Trigonal Zr2GeC from first principles

Zr2GeC was modelled from Ti2GaC (R3m) by replacing Ga by Ge, then replacing Ti by Zr.

How was it computed?
We optimised the atoms and lattice with plane-wave r2SCAN in our DFT code, keeping the symmetry. For comparison we relaxed it with the hybrid HSE06 (our DFT code), PBEsol (our DFT code) and the machine-learned potential MACE-MPA-0.

Computing times, on virtual CPUs of a shared AMD EPYC server
Method | k-points | One run
r2SCAN (our DFT code) | 14×14×14 | 87 s on 1 CPU
PBEsol (our DFT code) | 14×14×14 | 50 s on 1 CPU
r2SCAN-L (VASP) | 14×14×14 | not given
r2SCAN+SOC (our DFT code) | 14×14×14 | 89 s on 2 CPUs
HISS (our DFT code) | 11×11×11 | 42 s on 8 CPUs
HSE06 (our DFT code) | 11×11×11 | 36 s on 8 CPUs
MACE-MPA-0 | n/a | under 1 s on 1 CPU
One run is the wall time to compute the 4-atom cell from scratch, at fixed geometry with those k-points, plus any analysis of its bands, orbitals and charges, which differs between methods.

The formation energy's elemental references include diamond-cubic C. HSE06 tends to make a metal's bands too wide and its moments too large, so a GGA is often nearer to measurement. The density of states is a broadened average over interpolated bands, and can be 20% or more from the value at the Fermi level itself.

What does the calculation predict?
Property | r2SCAN | HSE06 | PBEsol | MACE-MPA-0
Formation energy (eV/atom) | −0.899 | −0.910 | −0.877 | −0.789
Volume per atom (Å³) | 16.59 | 16.42 | 16.15 | 16.53
Bulk modulus (GPa) | n/a | 149 | 152 | 141
Density of states at E_F (states/eV per atom) | 0.44 | 0.35 | 0.44 | n/a
Shear modulus (GPa) | n/a | 97 | 94 | 73
Debye temperature from elasticity (K) | n/a | 493 | 484 | 430

It has no band gap in r2SCAN, and the states at the Fermi level are mainly Zr d. It has none in HISS or HSE06 either.

What is known of its stability?
At 0 K, r2SCAN finds no imaginary vibration at the zone centre.

Where are the atoms?
data_Zr2GeC
_symmetry_space_group_name_H-M 'R3m'
_symmetry_Int_Tables_number 160
_cell_length_a 3.319
_cell_length_b 3.319
_cell_length_c 20.87
_cell_angle_alpha 90
_cell_angle_beta 90
_cell_angle_gamma 120
loop_
_atom_site_label
_atom_site_fract_x
_atom_site_fract_y
_atom_site_fract_z
C1 0 0 0.6119
Zr1 0 0 0.0053
Zr2 0 0 0.216
Ge1 0 0 0.4431